Relaxed structures: Ta2O5

The amount of N in Ta2O5 was varied, by putting it in place of one O atom (site 3 of 3) in cells of 28, 14 and 7 atoms. In each cell the atoms and the lattice relaxed.

N substituting for O (site 3 of 3) in Ta2O5 (Cmmm), 5% N, spin-polarized, relaxed in LDA (GPAW):
{"group": "C2/m", "cell": {"a": 13.512, "b": 7.675, "c": 8.639, "beta": 122.48}, "sites": [["N", "2a", 0, 0, 0], ["O", "2b", 0, 0.5, 0], ["O", "4i", 0.0128, 0.5, 0.6566], ["O", "4i", 0.0155, 0, 0.6558], ["O", "4i", 0.2322, 0.5, 0.8449], ["O", "4i", 0.2393, 0, 0.8406], ["O", "4i", 0.2479, 0, 0.4942], ["O", "8j", 0.1076, 0.2493, 0.928], ["O", "8j", 0.1386, 0.2501, 0.5769], ["Ta", "4i", 0.1088, 0.5, 0.9272], ["Ta", "4i", 0.1104, 0, 0.9253], ["Ta", "4i", 0.1407, 0, 0.5707], ["Ta", "4i", 0.1411, 0.5, 0.5741]]}

N substituting for O (site 3 of 3) in Ta2O5 (Cmmm), 10% N, spin-polarized, relaxed in LDA (GPAW):
{"group": "C2/m", "cell": {"a": 7.574, "b": 7.689, "c": 6.811, "beta": 106.59}, "sites": [["N", "2c", 0, 0, 0.5], ["O", "2d", 0, 0.5, 0.5], ["O", "4i", 0.1551, 0.5, 0.1223], ["O", "4i", 0.1606, 0, 0.131], ["O", "8j", 0.068, 0.2495, 0.7865], ["Ta", "4i", 0.0713, 0.5, 0.7894], ["Ta", "4i", 0.0726, 0, 0.7935]]}

N substituting for O (site 3 of 3) in Ta2O5 (Cmmm), 20% N, spin-polarized, relaxed in LDA (GPAW):
7
Lattice="3.7782 0 -0.0294 0 3.8548 0 -1.8379 0 6.5904" pbc="T T T"
O 2.84 0 0.809
Ta 0.955 0 1.373
O 0.956 1.927 1.466
N 0.97 0 3.28
O 0.984 1.927 5.095
Ta 0.985 0 5.188
O -0.9 0 5.752
